Relaxed structures: Sc3As2Se

In Sc3As2Se, one As atom in 10 was replaced by Ge or Sn. All runs used one cell of 30 atoms, in which the atoms and the lattice relaxed.

Sc3As2Se (C2/m), relaxed in r2SCAN:
{"group": "C2/m", "cell": {"a": 6.693, "b": 11.623, "c": 3.865, "beta": 125.27}, "sites": [["As", "4h", 0, 0.1649, 0.5], ["Sc", "2a", 0, 0, 0], ["Sc", "4g", 0, 0.3261, 0], ["Se", "2d", 0, 0.5, 0.5]]}

Sc3As2Se (C2/m), relaxed in PBEsol:
{"group": "C2/m", "cell": {"a": 6.616, "b": 11.483, "c": 3.821, "beta": 125.25}, "sites": [["As", "4h", 0, 0.1651, 0.5], ["Sc", "2a", 0, 0, 0], ["Sc", "4g", 0, 0.3274, 0], ["Se", "2d", 0, 0.5, 0.5]]}

Sc3As2Se (C2/m), relaxed in r2SCAN+D3(BJ):
{"group": "C2/m", "cell": {"a": 6.652, "b": 11.547, "c": 3.841, "beta": 125.27}, "sites": [["As", "4h", 0, 0.1649, 0.5], ["Sc", "2a", 0, 0, 0], ["Sc", "4g", 0, 0.3265, 0], ["Se", "2d", 0, 0.5, 0.5]]}

Sc3As2Se (C2/m), relaxed in HSE06:
{"group": "C2/m", "cell": {"a": 6.677, "b": 11.592, "c": 3.856, "beta": 125.27}, "sites": [["As", "4h", 0, 0.1648, 0.5], ["Sc", "2a", 0, 0, 0], ["Sc", "4g", 0, 0.3263, 0], ["Se", "2d", 0, 0.5, 0.5]]}

Sc3As2Se (C2/m), relaxed in HSEsol:
{"group": "C2/m", "cell": {"a": 6.617, "b": 11.483, "c": 3.822, "beta": 125.26}, "sites": [["As", "4h", 0, 0.1649, 0.5], ["Sc", "2a", 0, 0, 0], ["Sc", "4g", 0, 0.3269, 0], ["Se", "2d", 0, 0.5, 0.5]]}

Ge substituting for As in Sc3As2Se (C2/m), 1 in 10, relaxed in r2SCAN:
30
Lattice="5.8051 2.7352 -5.815 5.8051 2.7352 5.815 7.7389 -5.4679 0" pbc="T T T"
As 11.614 -2.733 -3.895
As 7.74 2.732 -3.897
Sc 7.743 -0.024 -3.804
Sc 11.61 -0.001 -3.792
Sc 9.659 -2.733 -2.026
Sc 5.804 2.734 -2.023
Sc 9.675 2.736 -2.021
As 5.805 0.005 -1.918
As 9.679 0.005 -1.915
As 13.544 0.002 -1.922
Se 3.876 -2.729 -0.004
Se 7.739 -2.733 0.01
Se 11.603 -2.737 -0.004
Sc 3.87 0.001 -0.002
Sc 7.742 0.004 -0.001
Sc 11.623 0.002 0.015
Sc 15.466 0.002 0.015
Se 7.744 2.731 -0.003
Se 11.606 2.74 -0.003
Sc 11.608 5.467 -0.001
As 5.805 0.004 1.918
As 9.67 0.001 1.92
Ge 13.544 0.002 1.918
Sc 9.673 -2.731 2.023
Sc 13.541 -2.708 2.011
Sc 9.675 2.736 2.024
Sc 7.74 0.003 3.792
Sc 11.625 0.001 3.789
As 11.605 -2.737 3.9
As 7.74 2.731 3.897

Ge substituting for As in Sc3As2Se (C2/m), 1 in 10, relaxed in PBEsol:
30
Lattice="5.737 2.7033 -5.744 5.737 2.7033 5.744 7.6488 -5.4056 0" pbc="T T T"
As 11.477 -2.703 -3.845
Sc 7.652 -0.015 -3.772
Sc 11.476 -0.001 -3.761
As 7.65 2.702 -3.847
Sc 9.552 -2.703 -1.98
Sc 5.735 2.701 -1.983
Sc 9.562 2.703 -1.98
As 5.738 0.004 -1.898
As 9.565 0.003 -1.896
As 13.386 0.001 -1.899
Se 3.83 -2.7 -0.004
Se 7.649 -2.703 0.007
Se 11.468 -2.705 -0.004
Sc 3.825 0 -0.004
Sc 7.652 0.005 0
Sc 11.48 0.001 0.009
Sc 15.292 0 0.009
Se 7.652 2.7 -0.002
Se 11.471 2.707 -0.002
Sc 11.471 5.402 0
As 5.736 0.002 1.897
As 9.558 0.001 1.899
Ge 13.386 0.001 1.898
Sc 9.558 -2.701 1.983
Sc 13.383 -2.687 1.972
Sc 9.562 2.703 1.984
As 11.47 -2.705 3.848
Sc 7.651 0.002 3.761
Sc 11.483 0.001 3.764
As 7.648 2.7 3.846

Ge substituting for As in Sc3As2Se (C2/m), 1 in 10, relaxed in HSE06:
30
Lattice="5.793 2.7286 -5.8013 5.793 2.7286 5.8013 7.7229 -5.4549 0" pbc="T T T"
As 11.591 -2.727 -3.887
As 7.724 2.725 -3.89
Sc 7.727 -0.025 -3.796
Sc 11.587 -0.001 -3.784
Sc 9.638 -2.727 -2.021
Sc 5.792 2.727 -2.016
Sc 9.655 2.729 -2.015
As 5.793 0.006 -1.912
As 9.66 0.006 -1.909
As 13.516 0.002 -1.916
Se 3.869 -2.722 -0.006
Se 7.723 -2.727 0.011
Se 11.577 -2.732 -0.006
Sc 3.862 0 -0.003
Sc 7.726 0.004 -0.001
Sc 11.598 0.002 0.015
Sc 15.434 0.001 0.015
Se 7.728 2.723 -0.003
Se 11.581 2.735 -0.003
Sc 11.584 5.454 -0.001
As 5.792 0.005 1.912
As 9.648 0.001 1.914
Ge 13.516 0.002 1.912
Sc 9.653 -2.724 2.017
Sc 13.513 -2.701 2.005
Sc 9.655 2.729 2.018
Sc 7.724 0.002 3.785
Sc 11.601 0.001 3.781
As 11.58 -2.731 3.893
As 7.724 2.723 3.889

Ge substituting for As in Sc3As2Se (C2/m), 1 in 10, relaxed in HSEsol:
30
Lattice="5.7405 2.7042 -5.7468 5.7405 2.7042 5.7468 7.653 -5.4062 0" pbc="T T T"
As 7.654 2.701 -3.852
As 11.485 -2.702 -3.849
Sc 7.657 -0.022 -3.766
Sc 11.482 -0.001 -3.756
Sc 9.553 -2.702 -1.994
Sc 5.739 2.703 -1.99
Sc 9.567 2.705 -1.989
As 5.74 0.006 -1.896
As 9.572 0.005 -1.892
As 13.394 0.002 -1.899
Se 3.834 -2.698 -0.005
Se 7.653 -2.703 0.01
Se 11.473 -2.707 -0.005
Sc 3.827 0 -0.003
Sc 7.656 0.004 -0.001
Sc 11.492 0.002 0.014
Sc 15.296 0.001 0.014
Se 7.658 2.7 -0.003
Se 11.477 2.71 -0.003
Sc 11.479 5.405 -0.001
As 5.74 0.005 1.895
As 9.562 0.001 1.897
Ge 13.394 0.002 1.896
Sc 9.565 -2.7 1.991
Sc 13.39 -2.679 1.98
Sc 9.567 2.705 1.992
Sc 7.655 0.002 3.756
Sc 11.495 0.001 3.753
As 11.475 -2.706 3.855
As 7.654 2.699 3.851

Sn substituting for As in Sc3As2Se (C2/m), 1 in 10, relaxed in r2SCAN:
30
Lattice="5.8321 2.7457 -5.8411 5.8321 2.7457 5.8411 7.7787 -5.4971 0" pbc="T T T"
Se 9.704 0.001 -5.824
Sc 5.832 2.743 -5.839
As 11.677 -2.758 -3.914
As 7.776 2.781 -3.915
Sc 11.678 -0.02 -3.808
Sc 7.752 0.084 -3.819
Sc 9.791 -2.758 -1.958
Sc 13.609 -2.748 -2.036
As 9.7 0 -1.951
Sc 9.721 2.745 -2.029
As 5.826 0.011 -1.92
As 13.61 -0.004 -1.93
Sc 11.6 0.006 -0.061
Sc 15.62 -0.014 -0.061
Se 11.684 -2.755 0.017
Se 7.778 -2.75 0.013
Sc 3.889 -0.001 -0.004
Sc 7.777 0 0.002
Se 7.79 2.734 -0.009
Se 11.651 2.755 -0.009
As 5.834 -0.038 1.926
As 9.71 0.004 1.927
Sn 13.61 -0.004 1.925
Sc 9.71 -2.734 2.033
Sc 5.857 2.659 2.022
Sc 9.721 2.745 2.039
Sc 7.779 -0.006 3.806
As 11.688 -2.754 3.891
Sc 11.597 0.004 3.883
As 7.783 2.732 3.921

Sn substituting for As in Sc3As2Se (C2/m), 1 in 10, relaxed in PBEsol:
30
Lattice="5.7608 2.7116 -5.7685 5.7608 2.7116 5.7685 7.6867 -5.4352 0" pbc="T T T"
Se 9.58 -0.006 -5.743
As 11.532 -2.731 -3.863
As 7.68 2.753 -3.864
Sc 11.538 -0.026 -3.777
Sc 7.652 0.094 -3.788
Sc 13.443 -2.722 -1.995
Sc 9.602 2.709 -1.989
Sc 9.681 -2.729 -1.907
As 5.757 0.007 -1.898
As 9.577 -0.007 -1.936
As 13.446 -0.008 -1.905
Sc 11.452 0.002 -0.071
Sc 15.44 -0.019 -0.071
Se 7.685 -2.72 0.008
Se 11.551 -2.722 0.025
Sc 3.842 -0.002 -0.004
Sc 7.686 -0.001 0.003
Se 7.694 2.703 -0.009
Se 11.511 2.715 -0.009
Sc 11.519 5.419 0.003
As 5.764 -0.046 1.904
As 9.599 0.003 1.905
Sn 13.446 -0.008 1.906
Sc 9.593 -2.702 1.991
Sc 5.792 2.613 1.98
Sc 9.602 2.709 1.998
As 11.554 -2.721 3.832
Sc 7.687 -0.007 3.773
Sc 11.45 0.001 3.861
As 7.687 2.7 3.87

Sn substituting for As in Sc3As2Se (C2/m), 1 in 10, relaxed in r2SCAN+D3(BJ):
30
Lattice="5.7956 2.7284 -5.8026 5.7956 2.7284 5.8026 7.7297 -5.4616 0" pbc="T T T"
Se 9.641 0 -5.784
Sc 5.795 2.726 -5.801
As 11.604 -2.74 -3.888
As 7.726 2.765 -3.889
Sc 11.604 -0.02 -3.788
Sc 7.703 0.085 -3.799
Sc 13.523 -2.73 -2.017
Sc 9.66 2.727 -2.011
Sc 9.73 -2.74 -1.94
As 5.789 0.011 -1.907
As 9.638 0 -1.939
As 13.525 -0.003 -1.917
Sc 11.526 0.006 -0.061
Sc 15.523 -0.013 -0.061
Se 7.729 -2.732 0.011
Se 11.612 -2.735 0.019
Sc 3.864 -0.001 -0.003
Sc 7.729 0 0.001
Se 7.741 2.718 -0.009
Se 11.579 2.737 -0.009
As 5.797 -0.039 1.914
As 9.65 0.005 1.915
Sn 13.525 -0.003 1.914
Sc 9.649 -2.715 2.014
Sc 5.821 2.642 2.004
Sc 9.66 2.727 2.02
Sc 7.73 -0.005 3.786
As 11.616 -2.735 3.863
Sc 11.524 0.005 3.863
As 7.735 2.716 3.895

Sn substituting for As in Sc3As2Se (C2/m), 1 in 10, relaxed in HSE06:
30
Lattice="5.8191 2.7389 -5.8268 5.8191 2.7389 5.8268 7.7617 -5.484 0" pbc="T T T"
Se 9.684 0.001 -5.81
Sc 5.818 2.737 -5.825
As 11.652 -2.752 -3.906
As 7.759 2.775 -3.907
Sc 11.654 -0.022 -3.8
Sc 7.734 0.083 -3.811
Sc 9.767 -2.752 -1.953
Sc 13.579 -2.741 -2.029
Sc 9.699 2.738 -2.022
As 5.813 0.012 -1.913
As 9.679 0 -1.945
As 13.58 -0.004 -1.924
Sc 11.575 0.006 -0.06
Sc 15.585 -0.015 -0.06
Se 7.761 -2.743 0.014
Se 11.657 -2.749 0.017
Sc 3.88 -0.001 -0.005
Sc 7.761 0 0.002
Se 7.774 2.727 -0.01
Se 11.625 2.749 -0.01
As 5.82 -0.038 1.92
As 9.688 0.005 1.921
Sn 13.58 -0.004 1.919
Sc 9.687 -2.726 2.027
Sc 5.845 2.654 2.016
Sc 9.699 2.738 2.033
Sc 7.762 -0.007 3.798
As 11.662 -2.748 3.882
Sc 11.574 0.005 3.873
As 7.766 2.724 3.914

Sn substituting for As in Sc3As2Se (C2/m), 1 in 10, relaxed in HSEsol:
30
Lattice="5.7656 2.7139 -5.7718 5.7656 2.7139 5.7718 7.6908 -5.435 0" pbc="T T T"
Se 9.593 0 -5.753
Sc 5.764 2.712 -5.77
As 11.544 -2.728 -3.868
As 7.687 2.75 -3.869
Sc 11.546 -0.023 -3.771
Sc 7.662 0.084 -3.782
Sc 13.454 -2.717 -2.003
Sc 9.61 2.712 -1.997
Sc 9.678 -2.728 -1.927
As 5.76 0.011 -1.896
As 9.588 -0.001 -1.929
As 13.455 -0.005 -1.907
Sc 11.468 0.005 -0.061
Sc 15.443 -0.015 -0.061
Se 7.69 -2.719 0.012
Se 11.552 -2.724 0.019
Sc 3.844 -0.001 -0.004
Sc 7.69 -0.001 0.002
Se 7.702 2.703 -0.009
Se 11.518 2.722 -0.009
As 5.767 -0.039 1.903
As 9.601 0.004 1.904
Sn 13.455 -0.005 1.903
Sc 9.599 -2.701 2
Sc 5.792 2.628 1.99
Sc 9.61 2.712 2.006
As 11.557 -2.723 3.843
Sc 7.691 -0.007 3.769
Sc 11.467 0.004 3.845
As 7.695 2.7 3.876
